Relaxed structures: NaPt3Al

A uniaxial stress strained NaPt3Al along [0001]. Positive strain is tensile. The atoms and the rest of the lattice relaxed, so that the only stress is the imposed one.

NaPt3Al (P6/mmm), unstable to distortion according to a learned potential, relaxed in PBE (VASP):
{"group": "P6/mmm", "cell": {"a": 5.512, "c": 6.669}, "sites": [["Al", "2d", "1/3", "2/3", 0.5], ["Na", "1a", 0, 0, 0], ["Na", "1b", 0, 0, 0.5], ["Pt", "6i", 0, 0.5, 0.2114]]}

NaPt3Al (P6/mmm), -2% uniaxial strain along [0001], relaxed in PBE (VASP):
{"group": "P6/mmm", "cell": {"a": 5.542, "c": 6.536}, "sites": [["Al", "2d", "1/3", "2/3", 0.5], ["Na", "1a", 0, 0, 0], ["Na", "1b", 0, 0, 0.5], ["Pt", "6i", 0, 0.5, 0.2104]]}

NaPt3Al (P6/mmm), -1% uniaxial strain along [0001], relaxed in PBE (VASP):
{"group": "P6/mmm", "cell": {"a": 5.527, "c": 6.603}, "sites": [["Al", "2d", "1/3", "2/3", 0.5], ["Na", "1a", 0, 0, 0], ["Na", "1b", 0, 0, 0.5], ["Pt", "6i", 0, 0.5, 0.2108]]}

NaPt3Al (P6/mmm), +1% uniaxial strain along [0001], relaxed in PBE (VASP):
{"group": "P6/mmm", "cell": {"a": 5.497, "c": 6.736}, "sites": [["Al", "2d", "1/3", "2/3", 0.5], ["Na", "1a", 0, 0, 0], ["Na", "1b", 0, 0, 0.5], ["Pt", "6i", 0, 0.5, 0.2122]]}

NaPt3Al (P6/mmm), +2% uniaxial strain along [0001], relaxed in PBE (VASP):
{"group": "P6/mmm", "cell": {"a": 5.484, "c": 6.803}, "sites": [["Al", "2d", "1/3", "2/3", 0.5], ["Na", "1a", 0, 0, 0], ["Na", "1b", 0, 0, 0.5], ["Pt", "6i", 0, 0.5, 0.2132]]}

NaPt3Al (P6/mmm), +2% uniaxial strain along [0001], other dimensions held, relaxed in PBE (VASP):
{"group": "P6/mmm", "cell": {"a": 5.512, "c": 6.803}, "sites": [["Al", "2d", "1/3", "2/3", 0.5], ["Na", "1a", 0, 0, 0], ["Na", "1b", 0, 0, 0.5], ["Pt", "6i", 0, 0.5, 0.2136]]}
